Relaxed structures: TiCoGe

In TiCoGe, one Ge atom in 9 (next to 6 Co and 3 Ti) was replaced by Si, Ga or Sb. All runs used one cell of 27 atoms, in which the atoms and the lattice relaxed.

TiCoGe (P31m), spin-polarized, relaxed in PBEsol:
{"group": "P31m", "cell": {"a": 6.08, "c": 3.726}, "sites": [["Co", "3c", 0, 0.2414, 0.4934], ["Ge", "1a", 0, 0, 0.9934], ["Ge", "2b", "1/3", "2/3", 0.5052], ["Ti", "3c", 0, 0.5672, 0.0053]]}

Si substituting for Ge (next to 6 Co and 3 Ti) in TiCoGe (P31m), 1 in 9, spin-polarized, relaxed in PBEsol:
{"group": "R3m", "cell": {"a": 10.53, "c": 11.111}, "sites": [["Co", "9b", 0.0795, 0.159, 0.8392], ["Co", "9b", 0.0796, 0.1593, 0.1634], ["Co", "9b", 0.0806, 0.1612, 0.5013], ["Ge", "3a", 0, 0, 0.333], ["Ge", "3a", 0, 0, 0.6695], ["Ge", "18c", 0, 0.3342, 0.499], ["Si", "3a", 0, 0, 0.0014], ["Ti", "9b", 0.1894, 0.3788, 0], ["Ti", "9b", 0.1894, 0.3789, 0.332], ["Ti", "9b", 0.1912, 0.3824, 0.6648]]}

Si substituting for Ge (next to 6 Co and 3 Ti) in TiCoGe (P31m), 1 in 9, spin-polarized, relaxed in r2SCAN (doubtful):
{"group": "R3m", "cell": {"a": 10.872, "c": 10.751}, "sites": [["Co", "9b", 0.0815, 0.1631, 0.8407], ["Co", "9b", 0.0816, 0.1633, 0.1613], ["Co", "9b", 0.0825, 0.1651, 0.5003], ["Ge", "3a", 0, 0, 0.3318], ["Ge", "3a", 0, 0, 0.6688], ["Ge", "18c", 0.0001, 0.3334, 0.1661], ["Si", "3a", 0, 0, 0.0014], ["Ti", "9b", 0.1938, 0.3875, 0.3327], ["Ti", "9b", 0.1941, 0.3882, 0.9991], ["Ti", "9b", 0.1946, 0.3891, 0.6662]]}

Ga substituting for Ge (next to 6 Co and 3 Ti) in TiCoGe (P31m), 1 in 9, spin-polarized, relaxed in PBEsol:
{"group": "R3m", "cell": {"a": 10.517, "c": 11.226}, "sites": [["Co", "9b", 0.0803, 0.1607, 0.8323], ["Co", "9b", 0.0803, 0.1607, 0.1701], ["Co", "9b", 0.0805, 0.161, 0.5013], ["Ga", "3a", 0, 0, 0.0013], ["Ge", "3a", 0, 0, 0.3356], ["Ge", "3a", 0, 0, 0.6668], ["Ge", "18c", 0, 0.3334, 0.499], ["Ti", "9b", 0.1874, 0.3749, 0.9989], ["Ti", "9b", 0.1884, 0.3768, 0.3323], ["Ti", "9b", 0.1889, 0.3777, 0.6658]]}

Sb substituting for Ge (next to 6 Co and 3 Ti) in TiCoGe (P31m), 1 in 9, spin-polarized, relaxed in PBEsol:
{"group": "R3m", "cell": {"a": 10.582, "c": 11.313}, "sites": [["Co", "9b", 0.0801, 0.1603, 0.5026], ["Co", "9b", 0.0821, 0.1643, 0.1785], ["Co", "9b", 0.0838, 0.1675, 0.8272], ["Ge", "3a", 0, 0, 0.3386], ["Ge", "3a", 0, 0, 0.6673], ["Ge", "18c", 0.0037, 0.3351, 0.1645], ["Sb", "3a", 0, 0, 0.002], ["Ti", "9b", 0.1811, 0.3622, 0.6654], ["Ti", "9b", 0.1886, 0.3772, 0.3336], ["Ti", "9b", 0.1888, 0.3775, 0.9944]]}
